Relaxed structures: Sr2AgMg

In Sr2AgMg, every Sr atom was replaced by Ca, Ba, La or Eu. Each began in the structure of Sr2AgMg, and the atoms and the lattice relaxed within its symmetry.

Sr2AgMg (Amm2), relaxed in PBEsol (our DFT code):
{"group": "Amm2", "cell": {"a": 4.669, "b": 4.711, "c": 12.302}, "sites": [["Ag", "2a", 0, 0, 0.2928], ["Mg", "2b", 0.5, 0, 0.418], ["Sr", "2a", 0, 0, 0.0047], ["Sr", "2b", 0.5, 0, 0.7142]]}

Sr2AgMg (Amm2), relaxed in MS-PBEl (VASP):
{"group": "Amm2", "cell": {"a": 4.759, "b": 4.877, "c": 12.64}, "sites": [["Ag", "2a", 0, 0, 0.2952], ["Mg", "2b", 0.5, 0, 0.4161], ["Sr", "2a", 0, 0, 0.0041], ["Sr", "2b", 0.5, 0, 0.7143]]}

Sr2AgMg (Amm2), relaxed in HSEsol (our DFT code):
{"group": "Amm2", "cell": {"a": 4.871, "b": 4.595, "c": 12.469}, "sites": [["Ag", "2a", 0, 0, 0.7032], ["Mg", "2b", 0.5, 0, 0.5825], ["Sr", "2a", 0, 0, 0.9971], ["Sr", "2b", 0.5, 0, 0.2875]]}

Sr2AgMg (Amm2), relaxed in HSE06 (our DFT code):
{"group": "Amm2", "cell": {"a": 4.915, "b": 4.665, "c": 12.672}, "sites": [["Ag", "2a", 0, 0, 0.7035], ["Mg", "2b", 0.5, 0, 0.5821], ["Sr", "2a", 0, 0, 0.9971], ["Sr", "2b", 0.5, 0, 0.2876]]}

Sr2AgMg (Amm2), relaxed in vdW-DF (SIESTA):
{"group": "Amm2", "cell": {"a": 4.777, "b": 4.76, "c": 12.78}, "sites": [["Ag", "2a", 0, 0, 0.7098], ["Mg", "2b", 0.5, 0, 0.5803], ["Sr", "2a", 0, 0, 0.9933], ["Sr", "2b", 0.5, 0, 0.2869]]}

Ca2AgMg (Amm2), relaxed in r2SCAN (our DFT code):
{"group": "Amm2", "cell": {"a": 4.626, "b": 4.318, "c": 11.947}, "sites": [["Ag", "2a", 0, 0, 0.7107], ["Ca", "2a", 0, 0, 0.9911], ["Ca", "2b", 0.5, 0, 0.2892], ["Mg", "2b", 0.5, 0, 0.5793]]}

Ca2AgMg (Amm2), relaxed in MS-PBEl (VASP):
{"group": "Amm2", "cell": {"a": 4.605, "b": 4.454, "c": 12.073}, "sites": [["Ag", "2a", 0, 0, 0.7107], ["Ca", "2a", 0, 0, 0.9906], ["Ca", "2b", 0.5, 0, 0.2887], ["Mg", "2b", 0.5, 0, 0.5802]]}

Ca2AgMg (Amm2), relaxed in HSE06 (our DFT code):
{"group": "Amm2", "cell": {"a": 4.72, "b": 4.309, "c": 12.037}, "sites": [["Ag", "2a", 0, 0, 0.7097], ["Ca", "2a", 0, 0, 0.9915], ["Ca", "2b", 0.5, 0, 0.2905], ["Mg", "2b", 0.5, 0, 0.5786]]}

Ba2AgMg (Amm2), relaxed in r2SCAN (our DFT code):
{"group": "Amm2", "cell": {"a": 4.997, "b": 5.059, "c": 12.861}, "sites": [["Ag", "2a", 0, 0, 0.3019], ["Ba", "2a", 0, 0, 0.9998], ["Ba", "2b", 0.5, 0, 0.7141], ["Mg", "2b", 0.5, 0, 0.414]]}

Ba2AgMg (Amm2), relaxed in MS-PBEl (VASP):
{"group": "Amm2", "cell": {"a": 4.953, "b": 5.121, "c": 13.131}, "sites": [["Ag", "2a", 0, 0, 0.3025], ["Ba", "2a", 0, 0, 0.999], ["Ba", "2b", 0.5, 0, 0.7147], ["Mg", "2b", 0.5, 0, 0.4136]]}

Ba2AgMg (Amm2), relaxed in HSE06 (our DFT code):
{"group": "Amm2", "cell": {"a": 5.113, "b": 4.972, "c": 13.161}, "sites": [["Ag", "2a", 0, 0, 0.697], ["Ba", "2a", 0, 0, 0.0023], ["Ba", "2b", 0.5, 0, 0.2859], ["Mg", "2b", 0.5, 0, 0.5851]]}

La2AgMg (Amm2), relaxed in r2SCAN (our DFT code):
{"group": "Amm2", "cell": {"a": 5.004, "b": 3.598, "c": 12.996}, "sites": [["Ag", "2a", 0, 0, 0.7053], ["La", "2a", 0, 0, 0.9821], ["La", "2b", 0.5, 0, 0.3011], ["Mg", "2b", 0.5, 0, 0.5819]]}

La2AgMg (Amm2), relaxed in MS-PBEl (VASP):
{"group": "Amm2", "cell": {"a": 4.981, "b": 3.601, "c": 12.973}, "sites": [["Ag", "2a", 0, 0, 0.7047], ["La", "2a", 0, 0, 0.9813], ["La", "2b", 0.5, 0, 0.3019], ["Mg", "2b", 0.5, 0, 0.5825]]}

La2AgMg (Amm2), relaxed in HSE06 (our DFT code):
{"group": "Amm2", "cell": {"a": 5.014, "b": 3.664, "c": 13.032}, "sites": [["Ag", "2a", 0, 0, 0.7045], ["La", "2a", 0, 0, 0.9838], ["La", "2b", 0.5, 0, 0.3004], ["Mg", "2b", 0.5, 0, 0.5816]]}

La2AgMg (Amm2), relaxed in vdW-DF (SIESTA) (doubtful: it relaxed to a cell whose proportions differ from the given one's by over 8%):
{"group": "Amm2", "cell": {"a": 4.927, "b": 3.912, "c": 12.936}, "sites": [["Ag", "2a", 0, 0, 0.708], ["La", "2a", 0, 0, 0.9801], ["La", "2b", 0.5, 0, 0.3023], ["Mg", "2b", 0.5, 0, 0.5799]]}

Eu2AgMg (Amm2), spin-polarized, relaxed in r2SCAN (our DFT code) (doubtful: it relaxed to a cell whose proportions differ from the given one's by over 8%):
{"group": "Amm2", "cell": {"a": 4.692, "b": 4.362, "c": 12.303}, "sites": [["Ag", "2a", 0, 0, 0.7082], ["Eu", "2a", 0, 0, 0.9861], ["Eu", "2b", 0.5, 0, 0.2944], ["Mg", "2b", 0.5, 0, 0.5816]]}

La2AgMg (Amm2), held on the lattice of Sr2AgMg, relaxed in PBEsol (our DFT code) (doubtful):
{"group": "Amm2", "cell": {"a": 4.674, "b": 4.703, "c": 12.306}, "sites": [["Ag", "2a", 0, 0, 0.2833], ["La", "2a", 0, 0, 0.0156], ["La", "2b", 0.5, 0, 0.7095], ["Mg", "2b", 0.5, 0, 0.4213]]}

La2AgMg (Amm2), held on the lattice of Sr2AgMg, relaxed in r2SCAN (our DFT code):
{"group": "Amm2", "cell": {"a": 4.748, "b": 4.8, "c": 12.47}, "sites": [["Ag", "2a", 0, 0, 0.2836], ["La", "2a", 0, 0, 0.0162], ["La", "2b", 0.5, 0, 0.7093], ["Mg", "2b", 0.5, 0, 0.4206]]}

La2AgMg (Amm2), held on the lattice of Sr2AgMg, relaxed in MS-PBEl (VASP):
{"group": "Amm2", "cell": {"a": 4.759, "b": 4.877, "c": 12.641}, "sites": [["Ag", "2a", 0, 0, 0.2822], ["La", "2a", 0, 0, 0.0166], ["La", "2b", 0.5, 0, 0.7107], ["Mg", "2b", 0.5, 0, 0.4202]]}

La2AgMg (Amm2), held on the lattice of Sr2AgMg, relaxed in HSE06 (our DFT code):
{"group": "Amm2", "cell": {"a": 4.914, "b": 4.665, "c": 12.674}, "sites": [["Ag", "2a", 0, 0, 0.7153], ["La", "2a", 0, 0, 0.983], ["La", "2b", 0.5, 0, 0.2942], ["Mg", "2b", 0.5, 0, 0.5778]]}
